Relaxed structures: Ta3V3Rh2

One point defect at a time was put into Ta3V3Rh2: Rh vacancy; Ta-on-Rh antisite; Ta vacancy. The perfect cell has 32 atoms. Its lattice was held, and the atoms relaxed.

Ta3V3Rh2 (R32), relaxed in r2SCAN+SOC:
{"group": "R32", "cell": {"a": 6.995, "c": 8.61}, "sites": [["Rh", "6c", 0, 0, 0.2517], ["Ta", "9d", 0, 0.2532, 0], ["V", "9e", 0, 0.7531, 0.5]]}

A neutral Rh vacancy in Ta3V3Rh2 (R32), 32-atom cell, relaxed in r2SCAN:
{"group": "R3", "cell": {"a": 13.994, "c": 8.613}, "sites": [["Rh", "3a", 0, 0, 0.2521], ["Rh", "9b", 0.1665, 0.3335, 0.5844], ["Rh", "9b", 0.1672, 0.8325, 0.0822], ["Ta", "9b", 0.0001, 0.8737, 0.0005], ["Ta", "9b", 0.0404, 0.3334, 0.3334], ["Ta", "9b", 0.0411, 0.832, 0.3319], ["Ta", "9b", 0.1701, 0.7046, 0.3357], ["V", "9b", 0.0007, 0.1239, 0.4961], ["V", "9b", 0.0008, 0.625, 0.4987], ["V", "9b", 0.0449, 0.2131, 0.8364], ["V", "9b", 0.167, 0.4569, 0.8339]]}

A neutral Rh vacancy in Ta3V3Rh2 (R32), 32-atom cell, relaxed in PBEsol:
{"group": "R3", "cell": {"a": 13.912, "c": 8.563}, "sites": [["Rh", "3a", 0, 0, 0.2526], ["Rh", "9b", 0.1664, 0.3334, 0.5844], ["Rh", "9b", 0.1671, 0.8324, 0.0822], ["Ta", "9b", 0.0001, 0.3737, 0.0001], ["Ta", "9b", 0.0411, 0.832, 0.3319], ["Ta", "9b", 0.126, 0.1259, 0.0001], ["Ta", "9b", 0.1705, 0.7046, 0.3362], ["V", "9b", 0.0008, 0.1238, 0.4963], ["V", "9b", 0.0008, 0.625, 0.4984], ["V", "9b", 0.0448, 0.2129, 0.836], ["V", "9b", 0.1672, 0.4569, 0.8339]]}

A neutral Rh vacancy in Ta3V3Rh2 (R32), 32-atom cell, relaxed in r2SCAN+SOC:
{"group": "R3", "cell": {"a": 13.991, "c": 8.61}, "sites": [["Rh", "3a", 0, 0, 0.2522], ["Rh", "9b", 0.1665, 0.3335, 0.5845], ["Rh", "9b", 0.1672, 0.8325, 0.0821], ["Ta", "9b", 0.0001, 0.8737, 0.0005], ["Ta", "9b", 0.0403, 0.3334, 0.3334], ["Ta", "9b", 0.0412, 0.832, 0.3319], ["Ta", "9b", 0.1701, 0.7046, 0.3356], ["V", "9b", 0.0006, 0.124, 0.4961], ["V", "9b", 0.0008, 0.625, 0.4987], ["V", "9b", 0.0448, 0.2129, 0.8363], ["V", "9b", 0.1671, 0.457, 0.8339]]}

A neutral Ta-on-Rh antisite in Ta3V3Rh2 (R32), 32-atom cell, relaxed in r2SCAN:
{"group": "R3", "cell": {"a": 13.994, "c": 8.613}, "sites": [["Rh", "3a", 0, 0, 0.2532], ["Rh", "9b", 0.0003, 0.5001, 0.2521], ["Rh", "9b", 0.0006, 0.5, 0.7478], ["Ta", "3a", 0, 0, 0.7446], ["Ta", "9b", 0.0006, 0.3732, 0.9997], ["Ta", "9b", 0.04, 0.8334, 0.3326], ["Ta", "9b", 0.1275, 0.1256, 0.0014], ["Ta", "9b", 0.1629, 0.7067, 0.3338], ["V", "9b", 0.0004, 0.1244, 0.4985], ["V", "9b", 0.0424, 0.2087, 0.8312], ["V", "9b", 0.0441, 0.7085, 0.8346], ["V", "9b", 0.1655, 0.4554, 0.8356]]}

A neutral Ta-on-Rh antisite in Ta3V3Rh2 (R32), 32-atom cell, relaxed in PBEsol:
{"group": "R3", "cell": {"a": 13.912, "c": 8.563}, "sites": [["Rh", "3a", 0, 0, 0.2534], ["Rh", "9b", 0.0003, 0.5, 0.2522], ["Rh", "9b", 0.0004, 0.4998, 0.7476], ["Ta", "3a", 0, 0, 0.7447], ["Ta", "9b", 0.0005, 0.3732, 0], ["Ta", "9b", 0.0402, 0.8336, 0.3326], ["Ta", "9b", 0.1275, 0.1259, 0.0016], ["Ta", "9b", 0.163, 0.7069, 0.3334], ["V", "9b", 0.0427, 0.2089, 0.8317], ["V", "9b", 0.0439, 0.7085, 0.8342], ["V", "9b", 0.1244, 0.0001, 0.4985], ["V", "9b", 0.1657, 0.4555, 0.8355]]}

A neutral Ta-on-Rh antisite in Ta3V3Rh2 (R32), 32-atom cell, relaxed in r2SCAN+SOC:
{"group": "R3", "cell": {"a": 13.991, "c": 8.61}, "sites": [["Rh", "3a", 0, 0, 0.2532], ["Rh", "9b", 0.0003, 0.5001, 0.2521], ["Rh", "9b", 0.0006, 0.5, 0.7478], ["Ta", "3a", 0, 0, 0.7444], ["Ta", "9b", 0.0006, 0.3732, 0.9997], ["Ta", "9b", 0.04, 0.8334, 0.3326], ["Ta", "9b", 0.1275, 0.1256, 0.0014], ["Ta", "9b", 0.1628, 0.7067, 0.3338], ["V", "9b", 0.0003, 0.1245, 0.4986], ["V", "9b", 0.0423, 0.2086, 0.8312], ["V", "9b", 0.044, 0.7084, 0.8345], ["V", "9b", 0.1655, 0.4555, 0.8356]]}

A neutral Ta vacancy in Ta3V3Rh2 (R32), 32-atom cell, relaxed in r2SCAN:
{"group": "C2", "cell": {"a": 9.912, "b": 13.994, "c": 8.575, "beta": 125.04}, "sites": [["Rh", "4c", 0.0024, 0.2492, 0.2536], ["Rh", "4c", 0.0038, 0.7496, 0.2518], ["Rh", "4c", 0.2471, 0.0004, 0.2494], ["Rh", "4c", 0.2478, 0.4992, 0.2479], ["Ta", "2b", 0, 0.6272, 0.5], ["Ta", "4c", 0.0605, 0.9383, 0.3739], ["Ta", "4c", 0.0643, 0.4382, 0.3754], ["Ta", "4c", 0.1883, 0.1861, 0.1287], ["Ta", "4c", 0.1928, 0.6846, 0.132], ["Ta", "4c", 0.2495, 0.876, 0.0015], ["V", "2a", 0, 0.3757, 0], ["V", "2a", 0, 0.8753, 0], ["V", "4c", 0.0629, 0.5636, 0.8756], ["V", "4c", 0.0642, 0.0612, 0.879], ["V", "4c", 0.1839, 0.8112, 0.6185], ["V", "4c", 0.1854, 0.3118, 0.6219], ["V", "4c", 0.2297, 0.128, 0.4928]]}

A neutral Ta vacancy in Ta3V3Rh2 (R32), 32-atom cell, relaxed in PBEsol:
{"group": "C2", "cell": {"a": 9.854, "b": 13.912, "c": 8.524, "beta": 125.03}, "sites": [["Rh", "4c", 0.0018, 0.2492, 0.2534], ["Rh", "4c", 0.0039, 0.7497, 0.2517], ["Rh", "4c", 0.2469, 0.0004, 0.2494], ["Rh", "4c", 0.2482, 0.4993, 0.2478], ["Ta", "2b", 0, 0.6269, 0.5], ["Ta", "4c", 0.0609, 0.9385, 0.3746], ["Ta", "4c", 0.0641, 0.438, 0.3751], ["Ta", "4c", 0.1883, 0.1861, 0.1287], ["Ta", "4c", 0.1926, 0.6846, 0.1317], ["Ta", "4c", 0.2495, 0.876, 0.0013], ["V", "2a", 0, 0.3757, 0], ["V", "2a", 0, 0.8756, 0], ["V", "4c", 0.0628, 0.5635, 0.8754], ["V", "4c", 0.0641, 0.0613, 0.879], ["V", "4c", 0.1839, 0.811, 0.6185], ["V", "4c", 0.1854, 0.3118, 0.6219], ["V", "4c", 0.2304, 0.1282, 0.494]]}

A neutral Ta vacancy in Ta3V3Rh2 (R32), 32-atom cell, relaxed in r2SCAN+SOC:
{"group": "C2", "cell": {"a": 9.909, "b": 13.991, "c": 8.572, "beta": 125.04}, "sites": [["Rh", "4c", 0.0024, 0.2493, 0.2536], ["Rh", "4c", 0.0038, 0.7496, 0.2518], ["Rh", "4c", 0.247, 0.0004, 0.2493], ["Rh", "4c", 0.2478, 0.4991, 0.2477], ["Ta", "2b", 0, 0.6271, 0.5], ["Ta", "4c", 0.0606, 0.9383, 0.374], ["Ta", "4c", 0.0643, 0.4382, 0.3754], ["Ta", "4c", 0.1883, 0.1861, 0.1287], ["Ta", "4c", 0.1928, 0.6846, 0.1319], ["Ta", "4c", 0.2495, 0.876, 0.0014], ["V", "2a", 0, 0.3757, 0], ["V", "2a", 0, 0.8753, 0], ["V", "4c", 0.0629, 0.5637, 0.8756], ["V", "4c", 0.0642, 0.0613, 0.8789], ["V", "4c", 0.1839, 0.8112, 0.6185], ["V", "4c", 0.1855, 0.3119, 0.6221], ["V", "4c", 0.2294, 0.1279, 0.4928]]}
